Relaxed structures: HfZrO4

A uniaxial stress strained HfZrO4 along [110]. Positive strain is tensile. The atoms and the rest of the lattice relaxed, so that the only stress is the imposed one.

HfZrO4 (P-4m2), +1% uniaxial strain along [110], relaxed in PBE (VASP):
{"group": "C222", "cell": {"a": 5.086, "b": 5.15, "c": 5.248}, "sites": [["Hf", "2a", 0, 0, 0], ["O", "4k", 0.25, 0.25, 0.3044], ["O", "4k", 0.25, 0.25, 0.8084], ["Zr", "2c", 0, 0.5, 0.5]]}

HfZrO4 (P-4m2), +2% uniaxial strain along [110], relaxed in PBE (VASP):
{"group": "C222", "cell": {"a": 5.073, "b": 5.201, "c": 5.242}, "sites": [["Hf", "2a", 0, 0, 0], ["O", "4k", 0.25, 0.25, 0.3054], ["O", "4k", 0.25, 0.25, 0.8093], ["Zr", "2c", 0, 0.5, 0.5]]}

HfZrO4 (P-4m2), +3% uniaxial strain along [110], relaxed in PBE (VASP):
{"group": "C222", "cell": {"a": 5.061, "b": 5.252, "c": 5.239}, "sites": [["Hf", "2a", 0, 0, 0], ["O", "4k", 0.25, 0.25, 0.3065], ["O", "4k", 0.25, 0.25, 0.8104], ["Zr", "2c", 0, 0.5, 0.5]]}

HfZrO4 (P-4m2), +3% uniaxial strain along [110], other dimensions held, relaxed in PBE (VASP):
{"group": "C222", "cell": {"a": 5.099, "b": 5.252, "c": 5.255}, "sites": [["Hf", "2a", 0, 0, 0], ["O", "4k", 0.25, 0.25, 0.3084], ["O", "4k", 0.25, 0.25, 0.8123], ["Zr", "2c", 0, 0.5, 0.5]]}
